Relaxed structures: NaTmO2

Films of NaTmO2 with (001) faces were cut to different thicknesses. Each has the bulk's composition, and bare surfaces. Indices refer to the conventional cell of the ordered crystal (I41/amd). The in-plane lattice was held at the bulk's, and all atoms relaxed.

NaTmO2 (I41/amd), spin-polarized, relaxed in PBE (VASP):
{"group": "I4_1/amd", "origin": 2, "cell": {"a": 4.585, "c": 10.293}, "sites": [["Na", "4b", 0, 0.25, 0.375], ["O", "8e", 0, 0.25, 0.097], ["Tm", "4a", 0, 0.25, 0.875]]}

The (001) surface of NaTmO2 (I41/amd), 5.1 Å film, spin-polarized, relaxed in PBE (VASP):
8
Lattice="4.5852 0 0 0 4.5852 0 0 0 16.149" pbc="T T F"
O 0 0 6.549
Na 0 2.293 6.741
Tm 2.293 0 6.852
O 2.293 2.293 7.127
O 2.293 0 9.022
Tm 2.293 2.293 9.297
Na 0 0 9.408
O 0 2.293 9.6

The (001) surface of NaTmO2 (I41/amd), 7.7 Å film, spin-polarized, relaxed in PBE (VASP):
12
Lattice="4.5852 0 0 0 4.5852 0 0 0 18.7219" pbc="T T F"
O 0 0 6.567
Na 0 2.293 6.581
Tm 2.293 0 6.86
O 2.293 2.293 7.093
O 2.293 0 9.009
Na 0 0 9.361
Tm 2.293 2.293 9.361
O 0 2.293 9.713
O 2.293 2.293 11.629
Tm 0 2.293 11.862
Na 2.293 0 12.141
O 0 0 12.155

The (001) surface of NaTmO2 (I41/amd), 10.3 Å film, spin-polarized, relaxed in PBE (VASP):
16
Lattice="4.5852 0 0 0 4.5852 0 0 0 21.2947" pbc="T T F"
O 0 0 6.572
Na 0 2.293 6.575
Tm 2.293 0 6.846
O 2.293 2.293 7.075
O 2.293 0 8.998
Na 0 0 9.202
Tm 2.293 2.293 9.363
O 0 2.293 9.694
O 2.293 2.293 11.601
Tm 0 2.293 11.931
Na 2.293 0 12.093
O 0 0 12.296
O 0 2.293 14.219
Tm 0 0 14.449
O 2.293 0 14.723
Na 2.293 2.293 14.72
